Computed properties of Sc2TiAlO (P4/mmm)

The starting structure is a calculated one from the Alexandria database (agm001611025).

The geometry is from r2SCAN (our DFT code, 500 eV cutoff) under symmetry constraints. Values from the hybrid HSE06 (our DFT code), PBEsol (our DFT code) and the machine-learned potential SevenNet-0 follow a separate relaxation.

Computing times, on virtual CPUs of a shared AMD EPYC server
Method | k-points | One run
r2SCAN (our DFT code) | 9×9×10 | 26 s on 1 CPU
r2SCAN (VASP) | 9×9×10 | not given
PBEsol (our DFT code) | 9×9×10 | 19 s on 1 CPU
r2SCAN+D3(BJ) (our DFT code) | 9×9×10 | 60 s on 1 CPU
OFR2 (VASP) | 9×9×10 | not given
TM (VASP) | 9×9×10 | not given
HSE06 (our DFT code) | 7×7×8 | 68 s on 2 CPUs
SevenNet-0 | n/a | under 1 s on 1 CPU
PBEsol+DMFT (w2dynamics) | 12×10×10 | not given
One run is the wall time to compute the 5-atom cell from scratch, at fixed geometry with those k-points, plus any analysis of its bands, orbitals and charges, which differs between methods. DMFT's k-points and times are for primitive cells, which can have fewer atoms, and one run covers its bands and all the iterations of its loop.

HSE06 tends to make a metal's bands too wide and its moments too large, so a GGA is often nearer to measurement. The density of states is a broadened average over interpolated bands, and can be 20% or more from the value at the Fermi level itself.

data_Sc2TiAlO
_symmetry_space_group_name_H-M 'P4/mmm'
_symmetry_Int_Tables_number 123
_cell_length_a 4.395
_cell_length_b 4.395
_cell_length_c 4.072
_cell_angle_alpha 90
_cell_angle_beta 90
_cell_angle_gamma 90
loop_
_atom_site_label
_atom_site_fract_x
_atom_site_fract_y
_atom_site_fract_z
O1 0 0 0.5
Al1 0.5 0.5 0
Sc1 0 0.5 0.5
Ti1 0 0 0

Formation energy (eV/atom): r2SCAN gives −1.469, HSE06 gives −1.374, PBEsol gives −1.438, SevenNet-0 gives −1.453
Volume per atom (Å³): r2SCAN gives 15.73, HSE06 gives 15.65, PBEsol gives 15.37, SevenNet-0 gives 15.99
Bulk modulus (GPa): HSE06 gives 123, PBEsol gives 124, SevenNet-0 gives 95
Density of states at E_F (states/eV per atom): r2SCAN gives 0.69, HSE06 gives 0.50, PBEsol gives 0.71
Shear modulus (GPa): HSE06 gives 74, PBEsol gives 72, SevenNet-0 gives 53
Debye temperature from elasticity (K): HSE06 gives 581, PBEsol gives 571, SevenNet-0 gives 496
Highest phonon at Γ (cm⁻¹): HSE06 gives 570, PBEsol gives 571, SevenNet-0 gives 381

It has no band gap in r2SCAN, and the states at the Fermi level are mainly Ti d and Sc d. It has none in HSE06 either. Dynamical mean-field theory (PBEsol+DMFT in w2dynamics; U = 4.6 eV and J = 0.57 eV on Ti d; a static U of 8 eV on O p) describes the paramagnet at 600 K. Such results depend on U and J, and some true Mott insulators stay metals. The paramagnet is a Fermi liquid. It has a mass enhancement of 1.2 and no large unscreened d moment.

At 0 K, PBEsol finds no imaginary vibration at the zone centre.